Relaxed structures from a DFT study of interstitial B in AlN (P63mc)

They can include metastable forms and reference structures, such as a clean host or a free molecule. Learned potentials proposed many of the starting structures, and made any amorphous part.

A periodic cell (Al78BN78, charge +1), relaxed in r2SCAN:
157
Lattice="10.8748 2.6908 4.9791 6.2141 5.3816 -9.9581 -1.5535 8.0724 9.9581" pbc="T T T"
Al 7.766 6.275 -7.464
N 4.661 6.281 -5.555
N 7.759 6.275 -5.569
N 10.87 6.272 -5.577
Al 4.66 4.488 -4.965
Al 7.761 4.487 -4.965
Al 6.212 7.174 -4.967
Al 9.315 7.159 -4.995
Al 12.432 7.154 -4.998
N 4.657 4.488 -3.06
N 7.759 4.483 -3.064
N 9.316 7.141 -3.109
N 12.434 7.138 -3.111
N 6.218 7.181 -3.067
N 15.535 7.181 -3.071
N 7.727 9.885 -3.111
N 14.017 9.883 -3.114
N 10.875 9.868 -2.995
Al 9.236 8.927 -2.601
Al 12.51 8.924 -2.598
Al 3.113 3.576 -2.475
Al 6.211 3.587 -2.472
Al 4.68 6.281 -2.475
Al 7.764 6.271 -2.478
Al 10.875 6.285 -2.477
Al 13.989 6.279 -2.467
Al 6.198 8.976 -2.482
Al 15.547 8.973 -2.479
N 9.243 8.93 -0.732
N 12.502 8.928 -0.728
Al 10.873 9.869 -0.697
N 10.872 11.749 -0.732
N 1.555 0.898 -0.58
N 3.107 3.588 -0.573
N 6.209 3.59 -0.572
N 4.665 6.282 -0.573
N 7.768 6.276 -0.575
N 10.875 6.298 -0.576
N 13.981 6.281 -0.569
N 6.208 8.973 -0.578
N 4.664 11.661 -0.583
N 7.775 11.657 -0.588
N 13.965 11.654 -0.577
Al 3.105 1.793 0.011
Al 4.66 4.487 0.02
Al 7.763 4.484 0.015
Al 10.876 4.498 0.011
Al 6.219 7.179 0.011
Al 9.318 7.195 -0.012
Al 12.432 7.194 -0.005
Al 4.66 9.873 0.009
Al 7.776 9.861 -0.016
Al 13.97 9.857 -0.008
Al 6.22 12.556 0.002
Al 9.332 12.553 -0.017
Al 1.561 4.453 0.068
Al 3.141 7.188 0.069
B 10.875 9.867 1.273
N 0.005 1.791 1.906
N 3.103 1.8 1.913
N 4.662 4.486 1.923
N 7.765 4.479 1.914
N 10.875 4.502 1.912
N 6.216 7.18 1.917
N 9.319 7.195 1.907
N 12.43 7.194 1.916
N 4.659 9.877 1.907
N 7.777 9.862 1.906
N 13.972 9.857 1.915
N 6.222 12.554 1.905
N 9.332 12.553 1.903
N 12.412 12.552 1.91
N 15.516 12.554 1.912
N 1.557 4.47 1.952
N 3.127 7.182 1.952
Al 3.116 3.587 2.522
Al 6.212 3.587 2.509
Al 9.329 3.589 2.491
Al 1.551 6.283 2.492
Al 4.671 6.274 2.523
Al 7.764 6.265 2.488
Al 10.873 6.287 2.509
Al 3.116 8.98 2.518
Al 6.196 8.979 2.494
Al 4.661 11.668 2.5
Al 7.768 11.662 2.504
Al 13.974 11.659 2.51
Al 9.311 14.364 2.488
Al 12.443 14.367 2.491
N 10.876 9.868 2.561
Al 9.159 8.882 2.661
Al 12.589 8.88 2.669
Al 10.871 11.848 2.661
N -0.014 3.582 4.405
N 3.109 3.592 4.429
N 6.213 3.586 4.419
N 9.333 3.587 4.387
N 1.542 6.289 4.385
N 4.666 6.279 4.429
N 7.778 6.282 4.381
N 10.878 6.287 4.41
N 3.107 8.985 4.405
N 6.209 8.987 4.391
N 4.658 11.666 4.4
N 7.769 11.662 4.406
N 13.977 11.657 4.411
N 12.443 14.349 4.388
N 9.269 8.946 4.507
N 12.479 8.943 4.516
N 10.872 11.72 4.507
Al 1.53 4.499 4.96
Al 4.664 4.485 5.004
Al 7.787 4.49 4.957
Al 10.879 4.483 4.988
Al 9.319 7.149 5.039
Al 3.088 7.19 4.961
Al 6.235 7.193 4.964
Al 1.547 9.87 4.991
Al 4.655 9.875 4.996
Al 7.735 9.884 5.043
Al 10.873 9.87 4.982
Al 9.293 12.578 5.041
Al 12.453 12.579 5.04
Al 13.99 15.253 4.985
N 3.073 7.201 6.848
N 6.245 7.204 6.85
N -0.008 7.182 6.887
N 9.323 7.167 6.92
N 1.547 9.871 6.891
N 4.656 9.868 6.895
N 7.757 9.881 6.925
N 10.873 9.87 6.89
N 9.309 12.564 6.923
N 12.441 12.562 6.921
Al 4.658 6.376 7.357
Al 1.543 6.285 7.464
Al 7.765 6.278 7.481
Al 10.871 6.267 7.495
Al -0.005 8.972 7.478
Al 3.098 8.979 7.478
Al 6.211 8.98 7.493
Al 9.321 8.973 7.481
Al 7.758 11.671 7.503
Al 10.874 11.662 7.481
N 3.101 8.974 9.382
N 6.214 8.973 9.39
N 9.318 8.969 9.38
N 7.766 11.669 9.396
N 10.87 11.666 9.381
Al 6.196 7.172 9.949
Al 9.308 7.175 9.967
Al 4.658 9.868 9.969
Al 7.771 9.87 9.966
Al 10.866 9.873 9.967
N 4.661 9.867 11.874
N 7.774 9.87 11.863
Al 9.322 8.97 12.455

A periodic cell (Al32BN32, charge -1, atomic moments summing to 1 μB), relaxed in r2SCAN:
65
Lattice="7.7677 2.6908 -4.9791 -1.5535 8.0724 -4.9791 7.7677 2.6908 4.9791" pbc="T T T"
N 4.791 9.866 -8.047
N 7.788 9.86 -8.036
Al 3.23 8.969 -7.46
Al 6.27 8.956 -7.445
N 10.893 11.631 -5.702
N 4.65 6.284 -5.59
N 7.752 6.277 -5.576
N 6.226 8.977 -5.563
N 9.307 8.995 -5.578
N 3.163 8.967 -5.549
Al 3.1 7.182 -5.002
Al 6.198 7.184 -4.991
Al 9.291 7.206 -4.987
Al 4.675 9.886 -4.982
Al 7.759 9.9 -4.975
Al 10.867 9.888 -5.013
Al 12.384 12.552 -4.965
Al 7.675 4.498 -4.929
Al -0.048 7.14 -4.935
N 10.838 4.508 -3.176
N 1.549 4.515 -3.119
N 7.735 4.525 -3.052
N 4.694 4.61 -3.07
N 3.095 7.177 -3.115
N 6.193 7.186 -3.096
N 9.264 7.23 -3.106
N 12.382 7.201 -3.112
N 7.666 9.799 -3.09
N 4.637 9.883 -3.093
N 10.885 9.883 -3.116
N 13.999 9.859 -3.068
Al 9.307 3.608 -2.552
Al 10.819 6.311 -2.601
Al 3.069 8.981 -2.6
Al 6.197 3.602 -2.499
Al 3.139 3.717 -2.488
Al 1.559 6.294 -2.495
Al 4.657 6.341 -2.483
Al 7.742 6.311 -2.487
Al 6.149 8.935 -2.485
Al 9.288 9.038 -2.507
Al 12.424 8.973 -2.502
N 10.828 6.356 -0.724
N 6.204 3.599 -0.606
N 9.327 3.62 -0.619
N 3.1 3.678 -0.576
N 4.659 6.305 -0.591
N 7.749 6.293 -0.588
N 13.908 6.277 -0.579
N 6.177 8.953 -0.589
N 9.292 9.006 -0.61
N 1.372 0.826 -0.465
Al 3.031 1.782 -0.26
Al 10.927 4.546 -0.216
Al 4.66 4.513 -0.011
Al 7.759 4.491 -0.002
Al 6.201 7.181 0.018
Al 9.305 7.202 -0.044
Al 12.367 7.177 0.011
N 11.583 4.913 1.447
N 7.614 4.467 1.891
B 10.615 4.355 2.31
Al 6.101 3.588 2.497
Al 7.791 6.246 2.481
Al 8.998 3.434 2.629

A periodic cell (Al32BN32, charge -3), relaxed in r2SCAN:
65
Lattice="7.7677 2.6908 -4.9791 -1.5535 8.0724 -4.9791 7.7677 2.6908 4.9791" pbc="T T T"
N 7.784 9.849 -8.03
N 4.754 9.9 -8.014
Al 6.238 8.94 -7.44
N 3.153 8.913 -5.678
N 6.269 8.917 -5.557
N 4.702 6.184 -5.548
N 7.815 6.289 -5.538
N 9.32 8.874 -5.541
B 10.879 11.565 -5.403
Al 3.138 7.128 -5.044
Al 6.232 7.116 -4.962
Al 0.019 7.203 -4.956
Al 4.682 9.803 -5.035
Al 10.889 9.756 -4.957
Al 7.825 9.865 -4.968
Al 12.516 12.634 -4.955
Al 7.909 4.548 -4.897
Al 9.356 7.131 -4.925
N 10.859 4.4 -3.152
N 3.122 7.099 -3.162
N 4.722 9.783 -3.156
N 4.666 4.421 -3.088
N 6.234 7.127 -3.058
N 7.798 9.839 -3.072
N 13.96 9.837 -3.06
N 1.498 4.489 -3.015
N 7.811 4.493 -3.01
N 9.346 7.106 -3.035
N 12.441 7.094 -3.026
N 10.892 9.707 -3.026
Al 10.89 11.604 -2.828
Al 3.089 3.592 -2.473
Al 6.236 3.585 -2.472
Al 9.349 3.566 -2.453
Al 4.652 6.225 -2.504
Al 3.13 8.922 -2.453
Al 6.234 8.932 -2.496
Al 9.333 8.901 -2.455
Al 1.584 6.282 -2.449
Al 7.79 6.262 -2.42
Al 12.443 8.881 -2.443
Al 10.941 6.13 -2.345
N 12.439 4.947 -1.019
N 1.602 0.894 -0.583
N 6.212 3.547 -0.579
N 3.125 3.553 -0.571
N 9.253 3.594 -0.568
N 4.67 6.141 -0.594
N 6.285 8.984 -0.597
N 9.286 8.995 -0.575
N 7.683 6.285 -0.531
N 10.636 6.417 -0.494
N 14.226 6.411 -0.498
Al 3.182 1.736 -0.052
Al 7.715 4.473 0.044
Al 10.8 4.559 0.033
Al 12.436 6.962 -0.044
Al 6.111 7.194 0.009
Al 4.675 4.401 0.056
Al 9.18 7.25 0.083
N 7.727 4.439 1.933
N 10.805 4.522 1.952
Al 9.305 3.571 2.507
Al 7.745 6.233 2.529
Al 6.165 3.437 2.63

A periodic cell (Al78BN78, charge -3), relaxed in r2SCAN:
157
Lattice="10.8748 2.6908 4.9791 6.2141 5.3816 -9.9581 -1.5535 8.0724 9.9581" pbc="T T T"
Al 7.757 6.261 -7.464
N 7.744 6.236 -5.569
N 4.655 6.271 -5.569
N 10.885 6.272 -5.582
Al 4.654 4.455 -4.992
Al 9.304 7.123 -4.985
Al 12.448 7.134 -4.977
Al 6.215 7.174 -4.992
N 4.644 4.481 -3.091
N 7.763 4.47 -3.093
N 9.304 7.145 -3.083
N 12.442 7.144 -3.076
N 6.208 7.176 -3.094
N 15.529 7.161 -3.065
N 10.864 9.742 -3.051
N 7.761 9.876 -3.084
N 13.971 9.874 -3.075
Al 3.075 3.62 -2.478
Al 6.204 3.563 -2.531
Al 13.985 6.238 -2.473
Al 4.653 6.278 -2.512
Al 7.754 6.261 -2.506
Al 10.873 6.286 -2.486
Al 9.301 8.949 -2.488
Al 12.426 8.949 -2.488
Al 6.21 8.975 -2.501
Al 15.519 8.962 -2.49
N 10.859 11.671 -0.7
N 1.522 0.89 -0.562
N 3.09 3.595 -0.596
N 6.205 3.585 -0.628
N 4.661 6.272 -0.628
N 7.761 6.27 -0.617
N 10.846 6.298 -0.584
N 13.917 6.347 -0.581
N 6.198 8.966 -0.609
N 9.285 8.967 -0.589
N 12.415 8.991 -0.59
N 4.644 11.645 -0.571
N 7.737 11.651 -0.579
N 13.992 11.661 -0.589
Al 10.847 9.912 -0.071
Al 9.329 12.551 -0.07
Al 3.086 1.8 0.003
Al 1.56 4.497 0.008
Al 4.656 4.479 -0.025
Al 7.731 4.489 0.002
Al 10.813 4.51 0.025
Al 3.11 7.162 -0.018
Al 6.211 7.169 -0.015
Al 9.291 7.187 0.004
Al 12.385 7.222 0.003
Al 4.652 9.84 0.038
Al 7.737 9.857 0.026
Al 13.975 9.869 -0.014
Al 6.197 12.545 0.02
N 4.656 4.437 1.828
N 3.061 7.125 1.83
N 6.255 7.133 1.833
N -0.013 1.791 1.915
N 3.087 1.781 1.897
N 1.55 4.477 1.903
N 7.752 4.476 1.901
N 10.837 4.495 1.925
N 9.321 7.18 1.897
N 12.399 7.196 1.897
N 4.654 9.831 1.931
N 7.736 9.842 1.911
N 10.856 9.881 1.857
N 13.973 9.867 1.882
N 6.199 12.538 1.914
N 9.312 12.553 1.861
N 12.42 12.555 1.854
N 15.526 12.56 1.895
Al 3.12 3.591 2.495
Al 6.186 3.59 2.499
Al 9.288 3.588 2.515
Al 1.553 6.276 2.495
Al 4.657 6.273 2.544
Al 7.76 6.277 2.492
Al 10.859 6.292 2.505
Al 9.305 8.982 2.483
Al 12.402 8.99 2.463
Al 4.651 11.615 2.513
Al 7.767 11.636 2.484
Al 10.867 11.667 2.458
Al 13.968 11.663 2.469
Al 9.311 14.343 2.468
Al 12.412 14.337 2.48
Al 3.165 8.849 2.63
Al 6.155 8.864 2.623
N 4.65 7.671 3.945
N 3.067 3.488 4.379
N 6.242 3.495 4.383
N 0.01 3.595 4.4
N 9.294 3.592 4.412
N 1.456 6.317 4.379
N 7.847 6.317 4.377
N 10.893 6.281 4.4
N 9.396 8.996 4.39
N 12.434 8.967 4.354
N 4.645 11.61 4.399
N 13.989 11.647 4.364
N 7.821 11.724 4.384
N 10.897 11.669 4.372
N 12.444 14.313 4.385
N 2.856 9.145 4.477
N 6.442 9.15 4.473
B 4.649 6.219 4.577
Al 4.648 9.684 4.922
Al 4.652 4.39 4.972
Al 1.603 4.523 4.967
Al 7.702 4.528 4.975
Al 10.848 4.49 4.996
Al 9.357 7.207 4.987
Al 3.005 7.282 4.994
Al 6.294 7.285 4.989
Al 10.92 9.883 4.983
Al 1.397 9.969 5.042
Al 7.908 9.966 5.031
Al 6.202 12.505 4.963
Al 12.457 12.532 5.006
Al 9.357 12.58 4.981
Al 13.967 15.244 4.993
N -0.042 7.187 6.901
N 9.344 7.19 6.891
N 3.007 7.251 6.92
N 6.29 7.253 6.917
N 4.645 9.846 6.864
N 1.472 9.914 6.933
N 7.818 9.916 6.927
N 10.874 9.878 6.88
N 12.452 12.523 6.894
N 9.334 12.571 6.884
Al 4.649 6.266 7.073
Al 1.53 6.291 7.481
Al 7.773 6.298 7.47
Al 10.883 6.28 7.484
Al -0.041 8.975 7.503
Al 3.065 9.009 7.464
Al 6.227 9.011 7.461
Al 9.334 8.981 7.494
Al 7.776 11.689 7.489
Al 10.889 11.666 7.49
N 3.082 8.995 9.372
N 6.2 8.996 9.371
N 9.289 8.976 9.389
N 7.733 11.678 9.385
N 10.78 11.69 9.392
Al 6.179 7.171 9.879
Al 9.324 7.179 9.957
Al 4.642 9.873 9.951
Al 7.741 9.877 9.966
Al 10.824 9.894 9.978
N 4.653 9.858 11.848
N 7.752 9.869 11.871
Al 9.299 8.963 12.466

A periodic cell (Al32BN32, charge -3), relaxed in r2SCAN:
65
Lattice="7.7677 2.6908 -4.9791 -1.5535 8.0724 -4.9791 7.7677 2.6908 4.9791" pbc="T T T"
N 7.847 9.83 -8.034
N 4.613 9.764 -7.908
Al 3.081 8.932 -7.405
Al 6.24 9.009 -7.431
N 7.777 6.3 -5.651
N 4.704 6.276 -5.501
N 3.072 8.919 -5.522
N 6.269 8.967 -5.547
N 9.367 8.959 -5.52
N 10.964 11.696 -5.483
Al 7.654 4.421 -5.422
Al 4.655 9.774 -4.985
Al 4.927 4.448 -4.855
Al 9.292 7.148 -4.919
Al 0.027 7.217 -4.947
Al 3.142 7.155 -4.901
Al 6.263 7.166 -4.944
Al 7.812 9.86 -4.934
Al 10.911 9.909 -4.925
Al 12.529 12.813 -4.854
N 6.868 3.984 -3.936
N 6.225 7.241 -3.05
N 12.338 7.262 -3.14
N 4.71 9.775 -3.149
N 1.563 4.5 -3.044
N 11.001 4.493 -3.022
N 3.144 7.184 -3.008
N 9.355 7.249 -3.028
N 7.793 9.857 -3.045
N 10.877 9.868 -3.031
N 13.961 9.898 -3.044
N 4.535 4.497 -2.922
B 7.766 4.468 -2.759
Al 3.052 3.577 -2.426
Al 9.447 3.557 -2.399
Al 1.606 6.263 -2.437
Al 4.714 6.276 -2.441
Al 10.902 6.297 -2.421
Al 7.79 6.382 -2.391
Al 3.204 8.994 -2.402
Al 6.223 9.009 -2.438
Al 9.348 8.995 -2.435
Al 12.434 8.974 -2.434
Al 6.095 3.52 -2.333
N 13.823 6.191 -1.074
N 1.579 0.899 -0.665
N 4.687 6.322 -0.557
N 3.047 3.563 -0.541
N 9.465 3.559 -0.481
N 10.936 6.315 -0.517
N 7.797 6.418 -0.476
N 6.231 9.039 -0.531
N 9.358 8.994 -0.543
N 6.069 3.508 -0.37
Al 7.746 4.477 -0.429
Al 4.567 4.524 -0.001
Al 3.086 1.783 0.062
Al 10.959 4.522 0.051
Al 6.217 7.244 0.054
Al 9.384 7.204 0.057
N 7.79 4.506 1.801
N 10.902 4.498 1.941
Al 6.167 3.574 2.116
Al 9.324 3.603 2.397
Al 7.76 6.289 2.391

A periodic cell (Al32BN32, atomic moments summing to 0.5 μB), relaxed in r2SCAN:
65
Lattice="7.7677 2.6908 -4.9791 -1.5535 8.0724 -4.9791 7.7677 2.6908 4.9791" pbc="T T T"
N 7.748 9.875 -8.052
N 4.65 9.871 -8.045
Al 3.103 8.967 -7.459
Al 6.202 8.974 -7.455
N 4.637 6.236 -5.593
N 7.651 6.302 -5.556
N 3.185 8.81 -5.562
N 6.206 8.972 -5.557
N 9.242 9.054 -5.556
N 10.904 11.639 -5.574
Al 7.775 4.513 -4.977
Al -0.023 7.177 -4.964
Al 6.119 7.183 -4.972
Al 10.852 9.843 -4.976
Al 4.65 9.87 -4.991
Al 7.712 9.941 -4.972
Al 12.43 12.555 -4.966
Al 3.113 7.083 -4.948
Al 9.003 7.356 -4.815
N 1.524 4.5 -3.166
N 4.688 4.504 -3.148
N 7.763 4.501 -3.088
N 10.885 4.476 -3.074
N 3.088 7.154 -3.05
N 6.168 7.186 -3.071
N 12.439 7.168 -3.074
N 4.649 9.871 -3.089
N 7.733 9.898 -3.071
N 10.857 9.859 -3.088
N 13.963 9.876 -3.073
N 9.216 7.235 -2.953
Al 3.127 3.573 -2.687
Al 10.833 6.301 -2.554
Al 0.003 3.616 -2.478
Al 6.213 3.59 -2.48
Al 9.307 3.598 -2.496
Al 1.528 6.259 -2.479
Al 4.638 6.257 -2.484
Al 7.698 6.272 -2.45
Al 3.123 8.954 -2.479
Al 6.196 8.977 -2.489
Al 9.291 9.031 -2.45
Al 12.411 8.973 -2.497
N 3.911 3.122 -0.865
N 1.577 0.914 -0.58
N 6.389 3.596 -0.583
N 9.345 3.626 -0.613
B 2.773 3.775 -0.59
N 4.655 6.246 -0.58
N 7.732 6.286 -0.573
N 10.875 6.276 -0.624
N 14.013 6.261 -0.595
N 6.206 8.972 -0.589
N 9.296 8.994 -0.574
Al 10.903 4.471 -0.051
Al 9.298 7.187 -0.069
Al 12.452 7.155 -0.051
Al 4.885 4.494 0.05
Al 7.848 4.523 0.032
Al 6.199 7.191 0.015
Al 3.21 1.592 0.051
N 10.87 4.447 1.831
N 7.774 4.51 1.929
Al 6.233 3.578 2.5
Al 9.326 3.615 2.496

A periodic cell (Al32BN32, atomic moments summing to 0.5 μB), relaxed in r2SCAN:
65
Lattice="7.7677 2.6908 -4.9791 -1.5535 8.0724 -4.9791 7.7677 2.6908 4.9791" pbc="T T T"
N 4.634 9.848 -8.013
N 7.721 9.886 -8.035
Al 6.19 8.967 -7.456
Al 3.072 8.971 -7.424
N 5.354 5.894 -5.933
N 6.198 8.973 -5.558
N 7.884 6.295 -5.541
N 9.282 8.988 -5.513
N 2.999 9.09 -5.536
N 10.837 11.675 -5.504
B 4.274 6.355 -5.281
Al 7.738 4.492 -4.968
Al 6.37 7.218 -4.971
Al 4.618 9.858 -4.956
Al 10.849 9.876 -4.979
Al 9.357 7.215 -4.928
Al 7.737 9.892 -4.947
Al 12.413 12.498 -4.928
Al 2.77 7.401 -4.778
N 14.025 9.91 -3.152
N 1.548 4.512 -3.066
N 7.743 4.494 -3.069
N 10.83 4.51 -3.052
N 12.407 7.13 -3.138
N 6.187 7.171 -3.089
N 4.623 9.865 -3.062
N 7.734 9.88 -3.058
N 10.885 9.86 -3.052
N 4.66 4.454 -3.027
N 9.308 7.206 -3.035
N 2.994 7.248 -2.92
Al 12.501 8.943 -2.707
Al -0.001 3.603 -2.469
Al 3.079 3.593 -2.468
Al 6.218 3.573 -2.457
Al 9.289 3.604 -2.465
Al 4.596 6.288 -2.515
Al 7.76 6.278 -2.476
Al 10.857 6.297 -2.473
Al 6.175 8.976 -2.485
Al 9.301 8.999 -2.452
Al 1.484 6.284 -2.42
Al 3.064 9.031 -2.406
N 1.52 0.91 -0.562
N 3.09 3.634 -0.586
N 6.228 3.579 -0.574
N 9.294 3.592 -0.568
N 4.65 6.283 -0.579
N 7.783 6.278 -0.59
N 10.862 6.253 -0.582
N 6.171 8.953 -0.602
N 9.198 9.016 -0.562
N 14.011 6.163 -0.548
Al 3.024 1.879 0.028
Al 4.664 4.465 -0.039
Al 7.753 4.497 0.026
Al 10.83 4.478 0.036
Al 6.235 7.179 -0.046
Al 9.335 7.219 0.016
Al 7.664 9.885 0.021
Al 12.45 7.017 0.058
N 7.737 4.5 1.931
N 10.837 4.487 1.926
Al 6.191 3.589 2.526
Al 9.286 3.597 2.522

A periodic cell (Al32BN32, charge +1), relaxed in r2SCAN:
65
Lattice="7.7677 2.6908 -4.9791 -1.5535 8.0724 -4.9791 7.7677 2.6908 4.9791" pbc="T T T"
N 4.583 9.874 -7.959
N 7.793 9.869 -7.958
Al 6.188 8.947 -7.512
N 4.599 6.234 -5.612
N 7.786 6.221 -5.608
N 3.033 8.927 -5.608
N 9.348 8.925 -5.609
N 10.853 11.654 -5.594
N 6.189 8.946 -5.523
Al 6.194 7.063 -5.13
Al 4.554 9.89 -5.129
Al 7.822 9.883 -5.13
Al 7.743 4.446 -5.003
Al 9.305 7.147 -4.996
Al 3.088 7.152 -5.005
Al 10.863 9.851 -5.004
Al 0.128 7.237 -4.838
Al 12.241 12.628 -4.84
N 6.191 7.069 -3.257
N 4.559 9.887 -3.255
N 7.816 9.882 -3.257
Al 6.187 8.947 -3.216
N 1.528 4.461 -3.12
N 4.621 4.47 -3.111
N 7.741 4.458 -3.112
N 10.842 4.473 -3.114
N 3.097 7.164 -3.109
N 9.286 7.158 -3.098
N 12.39 7.153 -3.114
N 10.852 9.846 -3.112
N 13.96 9.787 -2.979
Al 3.08 3.565 -2.521
Al 6.176 3.619 -2.497
Al 9.3 3.614 -2.498
Al 1.584 6.235 -2.497
Al 4.656 6.27 -2.54
Al 7.726 6.264 -2.539
Al 10.841 6.26 -2.52
Al 12.363 8.918 -2.498
Al 3.088 8.965 -2.543
Al 9.28 8.956 -2.539
Al 10.797 11.621 -2.497
B 6.184 8.949 -1.249
N 1.524 0.847 -0.616
N 3.082 3.565 -0.624
N 6.181 3.616 -0.629
N 9.296 3.606 -0.633
N 13.944 6.244 -0.614
N 4.656 6.273 -0.616
N 7.726 6.265 -0.614
N 10.84 6.261 -0.622
N 9.279 8.956 -0.615
Al 3.071 1.787 -0.029
Al 4.616 4.463 -0.028
Al 7.746 4.455 -0.025
Al 10.83 4.479 -0.026
Al 9.292 7.155 -0.034
Al 12.378 7.16 -0.026
N 6.183 8.95 0.044
Al 6.193 6.977 0.141
N 7.741 4.442 1.871
N 10.835 4.469 1.868
Al 6.176 3.549 2.437
Al 9.294 3.539 2.44
Al 7.787 6.217 2.482

A periodic cell (Al32BN32, charge +3), relaxed in HSE06:
65
Lattice="7.7677 2.6908 -4.9791 -1.5535 8.0724 -4.9791 7.7677 2.6908 4.9791" pbc="T T T"
N 4.636 9.885 -7.987
N 7.786 9.882 -7.989
Al 3.077 8.965 -7.417
Al 6.212 8.999 -7.415
N 4.712 6.277 -5.561
N 7.769 6.367 -5.572
N 10.823 11.654 -5.569
N 3.065 8.966 -5.54
N 6.197 9.007 -5.532
N 9.327 8.992 -5.545
Al 4.636 4.526 -4.952
Al 3.153 7.176 -4.955
Al 6.214 7.229 -4.956
Al 9.332 7.227 -4.952
Al 4.632 9.893 -4.99
Al 7.773 9.889 -4.988
Al 10.858 9.869 -4.954
Al 7.765 4.726 -4.827
Al 0.196 7.089 -4.828
Al 12.243 12.479 -4.829
N 1.576 4.509 -3.067
N 4.686 4.496 -3.084
N 10.844 4.493 -3.086
N 3.121 7.184 -3.068
N 9.327 7.197 -3.06
N 12.425 7.204 -3.052
N 4.632 9.889 -3.093
N 7.775 9.889 -3.088
N 10.882 9.891 -3.062
N 13.982 9.93 -3.087
N 7.762 4.535 -3.007
N 6.219 7.214 -3.043
Al 6.205 9.011 -2.62
Al 0.012 3.639 -2.5
Al 3.114 3.608 -2.477
Al 4.67 6.302 -2.479
Al 10.871 6.296 -2.483
Al 3.092 8.973 -2.499
Al 9.334 8.988 -2.495
Al 12.434 9.004 -2.484
Al 6.208 3.617 -2.432
Al 9.319 3.614 -2.436
Al 1.592 6.283 -2.44
Al 7.779 6.345 -2.441
N 1.292 0.772 -0.6
N 3.091 3.595 -0.575
N 6.194 3.625 -0.551
N 9.303 3.623 -0.553
N 14.242 6.156 -0.601
N 4.67 6.328 -0.577
N 10.926 6.275 -0.58
N 7.774 6.354 -0.563
N 9.388 8.957 -0.59
N 6.216 9.298 -0.6
Al 3.142 1.841 0.033
Al 4.642 4.521 0.017
Al 7.753 4.535 -0.01
Al 10.851 4.496 0.023
Al 6.216 7.157 0.032
Al 9.367 7.175 0.025
N 7.757 4.537 1.886
N 10.868 4.501 1.936
Al 6.213 3.615 2.357
Al 9.304 3.614 2.36
B 7.77 2.716 4.269

A periodic cell (Al32BN32, charge +2, net moment 1 μB), relaxed in HSE06:
65
Lattice="7.7677 2.6908 -4.9791 -1.5535 8.0724 -4.9791 7.7677 2.6908 4.9791" pbc="T T T"
N 4.633 9.886 -7.979
N 7.783 9.884 -7.981
Al 3.068 8.964 -7.421
Al 6.209 8.996 -7.416
N 4.708 6.277 -5.553
N 7.77 6.345 -5.555
N 10.841 11.664 -5.555
N 3.058 8.963 -5.544
N 6.198 9.004 -5.537
N 9.335 8.987 -5.546
Al 4.67 4.505 -4.964
Al 3.144 7.174 -4.954
Al 9.334 7.218 -4.951
Al 4.625 9.889 -4.992
Al 7.777 9.888 -4.991
Al 10.867 9.874 -4.951
Al 6.216 7.229 -4.947
Al 7.764 4.676 -4.828
Al 0.148 7.116 -4.828
Al 12.283 12.504 -4.827
N 1.572 4.511 -3.063
N 4.68 4.5 -3.08
N 10.844 4.492 -3.083
N 3.116 7.186 -3.063
N 9.336 7.194 -3.057
N 4.612 9.874 -3.111
N 7.803 9.872 -3.108
N 10.889 9.884 -3.057
N 13.983 9.929 -3.083
N 7.759 4.539 -3
N 6.218 7.229 -3.041
N 12.443 7.194 -3.047
Al 6.208 9.052 -2.579
Al 0.007 3.638 -2.493
Al 3.111 3.603 -2.477
Al 4.672 6.307 -2.476
Al 10.886 6.292 -2.48
Al 3.09 8.977 -2.493
Al 9.338 8.986 -2.487
Al 12.445 8.993 -2.48
Al 6.204 3.62 -2.435
Al 9.318 3.619 -2.436
Al 1.59 6.284 -2.441
Al 7.775 6.355 -2.442
N 1.344 0.804 -0.583
N 3.096 3.593 -0.572
N 6.2 3.622 -0.559
N 9.305 3.624 -0.558
N 14.187 6.186 -0.583
N 4.673 6.325 -0.572
N 10.922 6.278 -0.574
N 7.771 6.363 -0.565
N 9.363 8.971 -0.576
N 6.213 9.237 -0.583
Al 3.102 1.817 0.019
Al 4.654 4.515 0.027
Al 7.752 4.544 -0.013
Al 10.852 4.496 0.032
Al 6.214 7.208 0.019
Al 9.364 7.184 0.025
N 10.853 4.494 1.938
N 7.759 4.562 1.868
Al 6.251 3.593 2.399
Al 9.27 3.592 2.401
B 7.767 2.717 4.047

A periodic cell (Al32BN32, charge +1), relaxed in HSE06:
65
Lattice="7.7677 2.6908 -4.9791 -1.5535 8.0724 -4.9791 7.7677 2.6908 4.9791" pbc="T T T"
N 4.703 9.879 -8.084
N 7.798 9.886 -7.421
Al 6.081 8.906 -7.324
N 4.694 6.291 -5.604
N 7.795 6.305 -5.602
N 3.116 8.981 -5.598
N 10.898 11.68 -5.602
N 6.189 8.968 -5.467
N 9.399 8.963 -5.468
Al 7.81 4.499 -5.031
Al 6.235 7.149 -4.988
Al 9.359 7.144 -4.986
Al 3.126 7.18 -5.034
Al 4.63 9.909 -4.987
Al 7.794 9.889 -5.019
Al 10.954 9.906 -4.986
Al 12.47 12.57 -5.031
B 0.03 7.196 -3.733
N 1.591 4.521 -3.104
N 4.695 4.503 -3.112
N 7.81 4.498 -3.105
N 10.878 4.49 -3.105
N 9.354 7.147 -3.118
N 3.128 7.181 -3.104
N 6.238 7.157 -3.123
N 12.454 7.198 -3.113
N 4.633 9.909 -3.119
N 10.949 9.909 -3.118
N 14.011 9.918 -3.105
N 7.793 9.89 -3.033
Al 9.428 8.945 -2.64
Al 6.159 8.953 -2.641
Al 0.025 3.627 -2.515
Al 3.157 3.604 -2.516
Al 6.244 3.608 -2.525
Al 4.705 6.284 -2.516
Al 7.789 6.308 -2.515
Al 10.92 6.301 -2.519
Al 3.119 8.985 -2.515
Al 12.464 8.976 -2.519
Al 10.892 11.684 -2.515
Al 9.343 3.792 -2.345
Al 1.745 6.206 -2.347
N 1.576 1 -0.766
N 9.422 8.949 -0.765
N 6.168 8.954 -0.767
Al 7.796 9.888 -0.731
N 3.147 3.602 -0.622
N 6.24 3.611 -0.631
N 4.701 6.293 -0.622
N 7.795 6.321 -0.619
N 10.913 6.301 -0.625
N 14.017 6.296 -0.608
N 9.343 3.667 -0.488
Al 3.111 1.802 -0.051
Al 6.242 7.224 -0.051
Al 9.359 7.214 -0.054
Al 4.688 4.506 -0.032
Al 7.748 4.546 -0.007
Al 10.941 4.536 -0.009
Al 12.462 7.194 -0.031
N 7.749 4.544 1.86
N 10.935 4.53 1.857
Al 9.341 3.701 2.338
Al 6.231 3.615 2.472
